Relaxed structures: RhPt3

In strained RhPt3, one Pt atom in 24 (site 1 of 2) was replaced by Cu or Pd. All runs used one cell of 32 atoms, in which the atoms and the lattice normal to the strained plane relaxed.

RhPt3 (P4/mmm), under +2.4% of biaxial strain in the (001) plane, relaxed in PBEsol:
{"group": "P4/mmm", "cell": {"a": 3.977, "c": 3.767}, "sites": [["Pt", "1b", 0, 0, 0.5], ["Pt", "2f", 0, 0.5, 0], ["Rh", "1d", 0.5, 0.5, 0.5]]}

RhPt3 (P4/mmm), under +2.4% of biaxial strain in the (001) plane, relaxed in r2SCAN:
{"group": "P4/mmm", "cell": {"a": 3.977, "c": 3.816}, "sites": [["Pt", "1b", 0, 0, 0.5], ["Pt", "2f", 0, 0.5, 0], ["Rh", "1d", 0.5, 0.5, 0.5]]}

Cu substituting for Pt (site 1 of 2) in RhPt3 (P4/mmm), under +2.4% of biaxial strain in the (001) plane, 1 in 24, relaxed in PBEsol:
{"group": "Immm", "cell": {"a": 7.954, "b": 7.954, "c": 14.991}, "sites": [["Cu", "2d", 0, 0.5, 0], ["Pt", "2a", 0, 0, 0], ["Pt", "2b", 0, 0.5, 0.5], ["Pt", "2c", 0, 0, 0.5], ["Pt", "4i", 0, 0, 0.2508], ["Pt", "4j", 0, 0.5, 0.2508], ["Pt", "8k", 0.25, 0.25, 0.25], ["Pt", "8l", 0, 0.2504, 0.3762], ["Pt", "8l", 0, 0.2546, 0.1236], ["Pt", "8n", 0.2472, 0.2529, 0], ["Rh", "8m", 0.2475, 0, 0.1246], ["Rh", "8m", 0.248, 0.5, 0.1242]]}

Pd substituting for Pt (site 1 of 2) in RhPt3 (P4/mmm), under +2.4% of biaxial strain in the (001) plane, 1 in 24, relaxed in PBEsol:
{"group": "Immm", "cell": {"a": 7.954, "b": 7.954, "c": 15.053}, "sites": [["Pd", "2d", 0, 0.5, 0], ["Pt", "2a", 0, 0, 0], ["Pt", "2b", 0, 0.5, 0.5], ["Pt", "2c", 0, 0, 0.5], ["Pt", "4i", 0, 0, 0.2505], ["Pt", "4j", 0, 0.5, 0.2496], ["Pt", "8k", 0.25, 0.25, 0.25], ["Pt", "8l", 0, 0.25, 0.1248], ["Pt", "8l", 0, 0.2504, 0.3752], ["Pt", "8n", 0.2498, 0.2501, 0], ["Rh", "8m", 0.2494, 0, 0.1251], ["Rh", "8m", 0.2498, 0, 0.375]]}

Pd substituting for Pt (site 1 of 2) in RhPt3 (P4/mmm), under +2.4% of biaxial strain in the (001) plane, 1 in 24, relaxed in r2SCAN:
{"group": "Immm", "cell": {"a": 7.954, "b": 7.954, "c": 15.248}, "sites": [["Pd", "2d", 0, 0.5, 0], ["Pt", "2a", 0, 0, 0], ["Pt", "2b", 0, 0.5, 0.5], ["Pt", "2c", 0, 0, 0.5], ["Pt", "4i", 0, 0, 0.2508], ["Pt", "4j", 0, 0.5, 0.2496], ["Pt", "8k", 0.25, 0.25, 0.25], ["Pt", "8l", 0, 0.25, 0.1249], ["Pt", "8l", 0, 0.2505, 0.3754], ["Pt", "8n", 0.2495, 0.2501, 0], ["Rh", "8m", 0.2491, 0, 0.1252], ["Rh", "8m", 0.2498, 0, 0.375]]}
